Relaxed structures: Mg6SiO8

In Mg6SiO8, one Mg atom in 12 was replaced by Al, Sb or Au. All runs used one cell of 30 atoms, in which the atoms and the lattice relaxed.

Mg6SiO8 (Fm-3m), relaxed in vdW-DF3-opt1 (Quantum ESPRESSO):
{"group": "Fm-3m", "cell": {"a": 8.318}, "sites": [["Mg", "24d", 0, 0.25, 0.25], ["O", "8c", 0.25, 0.25, 0.25], ["O", "24e", 0, 0, 0.2196], ["Si", "4a", 0, 0, 0]]}

Mg6SiO8 (Fm-3m), relaxed in r2SCAN+D4 (our DFT code):
{"group": "Fm-3m", "cell": {"a": 8.284}, "sites": [["Mg", "24d", 0, 0.25, 0.25], ["O", "8c", 0.25, 0.25, 0.25], ["O", "24e", 0, 0, 0.2192], ["Si", "4a", 0, 0, 0]]}

Mg6SiO8 (Fm-3m), relaxed in PBE0 (our DFT code):
{"group": "Fm-3m", "cell": {"a": 8.302}, "sites": [["Mg", "24d", 0, 0.25, 0.25], ["O", "8c", 0.25, 0.25, 0.25], ["O", "24e", 0, 0, 0.2184], ["Si", "4a", 0, 0, 0]]}

Mg6SiO8 (Fm-3m), relaxed in HSE06 (our DFT code):
{"group": "Fm-3m", "cell": {"a": 8.301}, "sites": [["Mg", "24d", 0, 0.25, 0.25], ["O", "8c", 0.25, 0.25, 0.25], ["O", "24e", 0, 0, 0.2184], ["Si", "4a", 0, 0, 0]]}

Al substituting for Mg in Mg6SiO8 (Fm-3m), 1 in 12, relaxed in r2SCAN (our DFT code):
{"group": "Pmmm", "cell": {"a": 5.86, "b": 5.934, "c": 8.369}, "sites": [["Al", "1b", 0.5, 0, 0], ["Mg", "8A", 0.2495, 0.2517, 0.2508], ["Mg", "1d", 0.5, 0, 0.5], ["Mg", "1e", 0, 0.5, 0], ["Mg", "1g", 0, 0.5, 0.5], ["O", "2q", 0, 0, 0.2152], ["O", "2r", 0, 0.5, 0.2466], ["O", "2s", 0.5, 0, 0.2336], ["O", "2t", 0.5, 0.5, 0.2834], ["O", "4y", 0.2297, 0.2115, 0], ["O", "4z", 0.2817, 0.2805, 0.5], ["Si", "1a", 0, 0, 0], ["Si", "1h", 0.5, 0.5, 0.5]]}

Al substituting for Mg in Mg6SiO8 (Fm-3m), 1 in 12, relaxed in PBEsol (our DFT code):
{"group": "Pmmm", "cell": {"a": 5.875, "b": 5.949, "c": 8.391}, "sites": [["Al", "1b", 0.5, 0, 0], ["Mg", "8A", 0.2495, 0.2516, 0.2508], ["Mg", "1d", 0.5, 0, 0.5], ["Mg", "1e", 0, 0.5, 0], ["Mg", "1g", 0, 0.5, 0.5], ["O", "2q", 0, 0, 0.2155], ["O", "2r", 0, 0.5, 0.2466], ["O", "2s", 0.5, 0, 0.2338], ["O", "2t", 0.5, 0.5, 0.2831], ["O", "4y", 0.2299, 0.2119, 0], ["O", "4z", 0.2814, 0.2802, 0.5], ["Si", "1a", 0, 0, 0], ["Si", "1h", 0.5, 0.5, 0.5]]}

Al substituting for Mg in Mg6SiO8 (Fm-3m), 1 in 12, relaxed in vdW-DF3-opt1 (Quantum ESPRESSO):
{"group": "Pmmm", "cell": {"a": 5.873, "b": 5.941, "c": 8.383}, "sites": [["Al", "1b", 0.5, 0, 0], ["Mg", "8A", 0.2493, 0.2517, 0.2511], ["Mg", "1d", 0.5, 0, 0.5], ["Mg", "1e", 0, 0.5, 0], ["Mg", "1g", 0, 0.5, 0.5], ["O", "2q", 0, 0, 0.2164], ["O", "2r", 0, 0.5, 0.2469], ["O", "2s", 0.5, 0, 0.2347], ["O", "2t", 0.5, 0.5, 0.2825], ["O", "4y", 0.2303, 0.2129, 0], ["O", "4z", 0.2807, 0.2795, 0.5], ["Si", "1a", 0, 0, 0], ["Si", "1h", 0.5, 0.5, 0.5]]}

Al substituting for Mg in Mg6SiO8 (Fm-3m), 1 in 12, relaxed in r2SCAN+D4 (our DFT code):
{"group": "Pmmm", "cell": {"a": 5.845, "b": 5.917, "c": 8.346}, "sites": [["Al", "1b", 0.5, 0, 0], ["Mg", "8A", 0.2494, 0.2516, 0.2509], ["Mg", "1d", 0.5, 0, 0.5], ["Mg", "1e", 0, 0.5, 0], ["Mg", "1g", 0, 0.5, 0.5], ["O", "2q", 0, 0, 0.2156], ["O", "2r", 0, 0.5, 0.2467], ["O", "2s", 0.5, 0, 0.234], ["O", "2t", 0.5, 0.5, 0.2831], ["O", "4y", 0.23, 0.2119, 0], ["O", "4z", 0.2813, 0.2801, 0.5], ["Si", "1a", 0, 0, 0], ["Si", "1h", 0.5, 0.5, 0.5]]}

Al substituting for Mg in Mg6SiO8 (Fm-3m), 1 in 12, relaxed in HSE06 (our DFT code):
{"group": "Pmmm", "cell": {"a": 5.856, "b": 5.931, "c": 8.366}, "sites": [["Al", "1b", 0.5, 0, 0], ["Mg", "8A", 0.2495, 0.2517, 0.2507], ["Mg", "1d", 0.5, 0, 0.5], ["Mg", "1e", 0, 0.5, 0], ["Mg", "1g", 0, 0.5, 0.5], ["O", "2q", 0, 0, 0.2149], ["O", "2r", 0, 0.5, 0.2466], ["O", "2s", 0.5, 0, 0.2336], ["O", "2t", 0.5, 0.5, 0.2841], ["O", "4y", 0.229, 0.211, 0], ["O", "4z", 0.2821, 0.2809, 0.5], ["Si", "1a", 0, 0, 0], ["Si", "1h", 0.5, 0.5, 0.5]]}

Sb substituting for Mg in Mg6SiO8 (Fm-3m), 1 in 12, spin-polarized, relaxed in r2SCAN (our DFT code):
{"group": "Pmmm", "cell": {"a": 5.903, "b": 6.19, "c": 8.44}, "sites": [["Mg", "8A", 0.2525, 0.2467, 0.2552], ["Mg", "1b", 0.5, 0, 0], ["Mg", "1d", 0.5, 0, 0.5], ["Mg", "1g", 0, 0.5, 0.5], ["O", "2q", 0, 0, 0.2218], ["O", "2r", 0, 0.5, 0.2676], ["O", "2s", 0.5, 0, 0.2564], ["O", "2t", 0.5, 0.5, 0.2851], ["O", "4y", 0.2222, 0.1921, 0], ["O", "4z", 0.2835, 0.286, 0.5], ["Sb", "1e", 0, 0.5, 0], ["Si", "1a", 0, 0, 0], ["Si", "1h", 0.5, 0.5, 0.5]]}

Sb substituting for Mg in Mg6SiO8 (Fm-3m), 1 in 12, spin-polarized, relaxed in PBEsol (our DFT code):
{"group": "Pmmm", "cell": {"a": 5.923, "b": 6.181, "c": 8.475}, "sites": [["Mg", "8A", 0.2527, 0.2468, 0.2553], ["Mg", "1b", 0.5, 0, 0], ["Mg", "1d", 0.5, 0, 0.5], ["Mg", "1g", 0, 0.5, 0.5], ["O", "2q", 0, 0, 0.2208], ["O", "2r", 0, 0.5, 0.2672], ["O", "2s", 0.5, 0, 0.256], ["O", "2t", 0.5, 0.5, 0.2852], ["O", "4y", 0.2227, 0.1939, 0], ["O", "4z", 0.2833, 0.2853, 0.5], ["Sb", "1e", 0, 0.5, 0], ["Si", "1a", 0, 0, 0], ["Si", "1h", 0.5, 0.5, 0.5]]}

Sb substituting for Mg in Mg6SiO8 (Fm-3m), 1 in 12, spin-polarized, relaxed in r2SCAN+D4 (our DFT code):
{"group": "Pmmm", "cell": {"a": 5.886, "b": 6.175, "c": 8.419}, "sites": [["Mg", "8A", 0.2525, 0.2467, 0.2551], ["Mg", "1b", 0.5, 0, 0], ["Mg", "1d", 0.5, 0, 0.5], ["Mg", "1g", 0, 0.5, 0.5], ["O", "2q", 0, 0, 0.2222], ["O", "2r", 0, 0.5, 0.2677], ["O", "2s", 0.5, 0, 0.2563], ["O", "2t", 0.5, 0.5, 0.2847], ["O", "4y", 0.2227, 0.1923, 0], ["O", "4z", 0.2832, 0.2856, 0.5], ["Sb", "1e", 0, 0.5, 0], ["Si", "1a", 0, 0, 0], ["Si", "1h", 0.5, 0.5, 0.5]]}

Au substituting for Mg in Mg6SiO8 (Fm-3m), 1 in 12, spin-polarized, relaxed in r2SCAN (our DFT code):
{"group": "Pmmm", "cell": {"a": 5.876, "b": 5.908, "c": 8.641}, "sites": [["Au", "1e", 0, 0.5, 0], ["Mg", "8A", 0.2485, 0.2511, 0.2562], ["Mg", "1b", 0.5, 0, 0], ["Mg", "1d", 0.5, 0, 0.5], ["Mg", "1g", 0, 0.5, 0.5], ["O", "2q", 0, 0, 0.214], ["O", "2r", 0, 0.5, 0.2784], ["O", "2s", 0.5, 0, 0.2505], ["O", "2t", 0.5, 0.5, 0.2847], ["O", "4y", 0.2225, 0.2065, 0], ["O", "4z", 0.2851, 0.2798, 0.5], ["Si", "1a", 0, 0, 0], ["Si", "1h", 0.5, 0.5, 0.5]]}

Au substituting for Mg in Mg6SiO8 (Fm-3m), 1 in 12, spin-polarized, relaxed in PBEsol (our DFT code):
{"group": "Pmmm", "cell": {"a": 5.892, "b": 5.912, "c": 8.657}, "sites": [["Au", "1e", 0, 0.5, 0], ["Mg", "8A", 0.2484, 0.2513, 0.2558], ["Mg", "1b", 0.5, 0, 0], ["Mg", "1d", 0.5, 0, 0.5], ["Mg", "1g", 0, 0.5, 0.5], ["O", "2q", 0, 0, 0.2139], ["O", "2r", 0, 0.5, 0.2781], ["O", "2s", 0.5, 0, 0.2498], ["O", "2t", 0.5, 0.5, 0.2846], ["O", "4y", 0.2224, 0.2074, 0], ["O", "4z", 0.2849, 0.2794, 0.5], ["Si", "1a", 0, 0, 0], ["Si", "1h", 0.5, 0.5, 0.5]]}

Au substituting for Mg in Mg6SiO8 (Fm-3m), 1 in 12, spin-polarized, relaxed in r2SCAN+D4 (our DFT code):
{"group": "Pmmm", "cell": {"a": 5.86, "b": 5.894, "c": 8.614}, "sites": [["Au", "1e", 0, 0.5, 0], ["Mg", "8A", 0.2486, 0.2511, 0.2561], ["Mg", "1b", 0.5, 0, 0], ["Mg", "1d", 0.5, 0, 0.5], ["Mg", "1g", 0, 0.5, 0.5], ["O", "2q", 0, 0, 0.2143], ["O", "2r", 0, 0.5, 0.2783], ["O", "2s", 0.5, 0, 0.2506], ["O", "2t", 0.5, 0.5, 0.2843], ["O", "4y", 0.223, 0.2067, 0], ["O", "4z", 0.2847, 0.2795, 0.5], ["Si", "1a", 0, 0, 0], ["Si", "1h", 0.5, 0.5, 0.5]]}
